Crystal record: HfCu2Si2 (I4/mmm)

HfCu2Si2 was derived from HfNi2Si2 (I4/mmm) by replacing Ni by Cu.

Structure relaxed by r2SCAN in our DFT code. Relaxed separately: PBEsol (our DFT code).

Computing times, on virtual CPUs of a shared AMD EPYC server
Method | k-points | One run
r2SCAN (our DFT code) | 11×11×11 | 45 s on 1 CPU
PBEsol (our DFT code) | 11×11×11 | 36 s on 1 CPU
revTPSS (VASP) | 11×11×11 | not given
MS0 (VASP) | 11×11×11 | not given
HSE06 (our DFT code) | 9×9×9 | 33 s on 6 CPUs
HSE12s+SOC (our DFT code) | 9×9×9 | 1.8 min on 16 CPUs
One run is the wall time to compute the 5-atom cell from scratch, at fixed geometry with those k-points, plus any analysis of its bands, orbitals and charges, which differs between methods.

The plasma energy is the unscreened one, from the bands' slopes on the Fermi surface, which was sampled on a fine grid of its own, and not on the k-mesh. It is not the plasmon's energy, which is shifted by transitions between bands. Among metals that have been measured, Drude fits to optical data mostly come within 10% of such values for simple and noble metals. They are up to about 40% lower for transition metals and their compounds, and lower still for strongly correlated ones. The mean over directions is a root mean square. Spin-orbit coupling can matter with Hf: in tests on metals with 5d elements, it lowered the plasma energy by 5% typically and 17% at most. The resistivity is only the part that phonons cause in a perfect, ordered crystal, by the Boltzmann equation with harmonic phonons and no thermal expansion. In tests, half of 74 compounds measured 1.1 to 2 times r2SCAN's value, or 1.2 to 2.1 times PBEsol's, in part from their defects. A quarter measured more, carbides often several times as much, and a few about a third less than was computed. Spin-orbit coupling is left out, and can matter with Hf: in tests with Ta, W, Re, Ir and Pt, leaving it out put the resistivity 4 to 36% low. The mean over directions is the inverse of the mean conductivity, and is near a polycrystal's value.

The crystal is tetragonal (I4/mmm). Its primitive cell in POSCAR format:
HfCu2Si2
1.0
0 -3.7091 0
-3.7091 0 0
1.8546 -1.8546 -5.0953
Si Cu Hf
2 2 1
Direct
0.3891 0.6109 0.2217
0.6109 0.3891 0.7783
0.75 0.75 0.5
0.25 0.25 0.5
0 0 0

Property | r2SCAN | PBEsol
Formation energy (eV/atom) | −0.395 | −0.443
Volume per atom (Å³) | 14.02 | 13.86
Resistivity from phonons at 300 K (mean over directions), in μΩ cm | 26.5 | 25.4
Drude plasma energy (mean over directions), in eV | 3.21 | 3.45

It has no band gap in r2SCAN. It has none in HSE06 or HSE12s+SOC either.

At 0 K, r2SCAN finds no imaginary vibration in a supercell of 320 atoms.